Orthorhombic SrAgZn from first principles

This crystal was derived from SrAgIn (Imm2) by replacing In by Zn.

Our DFT code relaxed the cell in r2SCAN, with our DFT code's soft PAW datasets, plane waves to 500 eV, Gaussian smearing of 0.1 eV. A copy was also relaxed with PBEsol (our DFT code).

Computing times, on virtual CPUs of a shared AMD EPYC server
Method | k-points | One run
r2SCAN (our DFT code) | 9×9×9 | 1.8 min on 1 CPU
PBEsol (our DFT code) | 9×9×9 | 81 s on 1 CPU
SCAN (VASP) | 9×9×9 | not given
HSE06 (our DFT code) | 7×7×7 | 3 min on 6 CPUs
HSEsol (our DFT code) | 7×7×7 | 3.4 min on 6 CPUs
One run is the wall time to compute the 6-atom cell from scratch, at fixed geometry with those k-points, plus any analysis of its bands, orbitals and charges, which differs between methods.

The plasma energy is the unscreened one, from the bands' slopes on the Fermi surface, which was sampled on a fine grid of its own, and not on the k-mesh. It is not the plasmon's energy, which is shifted by transitions between bands. Among metals that have been measured, Drude fits to optical data mostly come within 10% of such values for simple and noble metals. They are up to about 40% lower for transition metals and their compounds, and lower still for strongly correlated ones. The mean over directions is a root mean square. The resistivity is only the part that phonons cause in a perfect, ordered crystal, by the Boltzmann equation with harmonic phonons and no thermal expansion. In tests, half of 74 compounds measured 1.1 to 2 times r2SCAN's value, or 1.2 to 2.1 times PBEsol's, in part from their defects. A quarter measured more, carbides often several times as much, and a few about a third less than was computed. The mean over directions is the inverse of the mean conductivity, and is near a polycrystal's value.

The crystal is orthorhombic (Imm2). Its primitive cell in fractional coordinates:
a, b, c = 6.058, 6.058, 6.058 Å; α, β, γ = 133.92°, 99.25°, 98.37°
Sr 0.9984 0.9984 0
Sr 0.4047 0.9047 0.5
Ag 0.8112 0.6142 0.197
Ag 0.4172 0.6142 0.803
Zn 0.6027 0.2842 0.3185
Zn 0.9656 0.2842 0.6815

Formation energy (eV/atom): r2SCAN gives −0.267, PBEsol gives −0.254
Volume per atom (Å³): r2SCAN gives 24.56, PBEsol gives 23.62
Resistivity from phonons at 300 K (mean over directions), in μΩ cm: r2SCAN gives 25.7, PBEsol gives 22.6
Drude plasma energy (mean over directions), in eV: r2SCAN gives 4.25, PBEsol gives 4.32

It has no band gap in r2SCAN. It has none in HSE06 or HSEsol either.

At 0 K, r2SCAN finds no imaginary vibration in a supercell of 48 atoms.